Relaxed structures: FeNi4Zn3

In FeNi4Zn3, every Zn atom was replaced by Cu, Ga or Cd. Each began in the structure of FeNi4Zn3, and the atoms and the lattice relaxed within its symmetry.

FeNi4Zn3 (P4/mmm), spin-polarized, relaxed in r2SCAN-L (VASP):
{"group": "P4/mmm", "cell": {"a": 2.641, "c": 13.413}, "sites": [["Fe", "1a", 0, 0, 0], ["Ni", "2h", 0.5, 0.5, 0.1219], ["Ni", "2h", 0.5, 0.5, 0.3747], ["Zn", "1b", 0, 0, 0.5], ["Zn", "2g", 0, 0, 0.2498]]}

FeNi4Cd3 (P4/mmm), spin-polarized, relaxed in r2SCAN (VASP):
{"group": "P4/mmm", "cell": {"a": 2.894, "c": 13.348}, "sites": [["Cd", "1b", 0, 0, 0.5], ["Cd", "2g", 0, 0, 0.237], ["Fe", "1a", 0, 0, 0], ["Ni", "2h", 0.5, 0.5, 0.0982], ["Ni", "2h", 0.5, 0.5, 0.3687]]}

FeNi4Cd3 (P4/mmm), spin-polarized, relaxed in r2SCAN-L (VASP):
{"group": "P4/mmm", "cell": {"a": 2.908, "c": 13.436}, "sites": [["Cd", "1b", 0, 0, 0.5], ["Cd", "2g", 0, 0, 0.2361], ["Fe", "1a", 0, 0, 0], ["Ni", "2h", 0.5, 0.5, 0.0977], ["Ni", "2h", 0.5, 0.5, 0.3682]]}

FeNi4Cd3 (P4/mmm), held on the lattice of FeNi4Zn3, spin-polarized, relaxed in PBEsol (VASP):
{"group": "P4/mmm", "cell": {"a": 2.602, "c": 13.386}, "sites": [["Cd", "1b", 0, 0, 0.5], ["Cd", "2g", 0, 0, 0.2387], ["Fe", "1a", 0, 0, 0], ["Ni", "2h", 0.5, 0.5, 0.1055], ["Ni", "2h", 0.5, 0.5, 0.3695]]}
